Orthorhombic CaCdZn from first principles

The starting structure is that of CaCd2 (Imma), with half of the Cd replaced by Zn in one ordered arrangement.

How was it computed?
VASP relaxed the cell in PBE, with PBE PAW potentials (Ca_sv, Zn, Cd), a 450 eV cutoff, Gaussian smearing of 0.1 eV. A copy was also relaxed with the machine-learned potential PET-MAD-S 1.6.

Computing times, on virtual CPUs of a shared server
Method | k-points | One run
PBE (VASP) | 9×9×9 | 2 min on 4 CPUs
PET-MAD-S 1.6 | n/a | under 1 s on 1 CPU
One run is the wall time to compute the 6-atom cell from scratch, at fixed geometry with those k-points, plus any analysis of its bands, orbitals and charges, which differs between methods.

The density of states is a broadened average over interpolated bands, and can be 20% or more from the value at the Fermi level itself. The k-mesh alone can make changes of about 3% in the density of states, so its trend here is hardly resolved.

What does the calculation predict?
Property | PBE | PET-MAD-S 1.6
Formation energy (eV/atom) | −0.301 | −0.327
Bulk modulus (GPa) | n/a | 43
Density of states within 0.4 eV of E_F (states/eV per atom) | 0.57 | n/a

What is known of its stability?
At 0 K, PET-MAD-S 1.6 finds no imaginary vibration in a supercell of 48 atoms.

Where are the atoms?
{"space_group": "Ima2 (No. 46)", "abc_angstrom": [4.784, 8.013, 7.552], "angles": [90, 90, 90], "sites": [["Ca", "4b", 0.25, 0.2973, 0.4978], ["Zn", "4b", 0.75, 0.0704, 0.306], ["Cd", "4b", 0.25, 0.6002, 0.1962]]}